Crystal record: TaW2S3Se3 (Cm)

The starting structure is that of WS2 (R3m), with 1/2 of the S replaced by Se and 1/3 of the W replaced by Ta in one ordered arrangement.

r2SCAN+D3(BJ): meta-GGA DFT (our DFT code), gave the structure
rVV10: plane-wave DFT (our DFT code), relaxed for itself

Computing times, on virtual CPUs of a shared AMD EPYC server
Method | k-points | One run
r2SCAN+D3(BJ) (our DFT code) | 10×5×10 | 2.3 min on 2 CPUs
r2SCAN+D3(BJ) (VASP) | 10×5×10 | not given
rVV10 (our DFT code) | 10×5×10 | 88 s on 2 CPUs
r2SCAN (our DFT code) | 10×5×10 | 2.2 min on 4 CPUs
mBEEF (VASP) | 10×5×10 | not given
HSE06+D3(BJ) (our DFT code) | 10×5×10 | 2 min on 12 CPUs
HSEsol (our DFT code) | 10×5×10 | 2 min on 12 CPUs
One run is the wall time to compute the 9-atom cell from scratch, at fixed geometry with those k-points, plus any analysis of its bands, orbitals and charges, which differs between methods.

The formation energy's elemental references include the S8 molecule. The density of states is a broadened average over interpolated bands, and can be 20% or more from the value at the Fermi level itself. The k-mesh alone can make changes of about 3% in the density of states, so its trend here is hardly resolved.

Property | Method and value
Formation energy (eV/atom) | r2SCAN+D3(BJ) gives −0.899, rVV10 gives −0.761
Volume per atom (Å³) | r2SCAN+D3(BJ) gives 19.48, rVV10 gives 20.23
Density of states at E_F (states/eV per atom) | r2SCAN+D3(BJ) gives 0.30, rVV10 gives 0.35

It has no band gap in r2SCAN+D3(BJ), and the states at the Fermi level are mainly W d and Ta d. It has none in HSE06+D3(BJ) or HSEsol either.

The crystal is monoclinic (Cm). Its primitive cell in POSCAR format:
TaW2S3Se3
1.0
0 3.2935 0
-1.9053 0 6.2156
8.5664 -1.6467 -0.0019
S Se Ta W
3 3 1 2
Direct
0.2492 0.2478 0.4985
0.9141 0.2479 0.8283
0.5863 0.2524 0.1726
0.1926 0.7365 0.3851
0.8582 0.7383 0.7164
0.5276 0.7334 0.0551
0.0028 0.0112 0.0056
0.3321 0.0079 0.6641
0.6684 0.0064 0.3368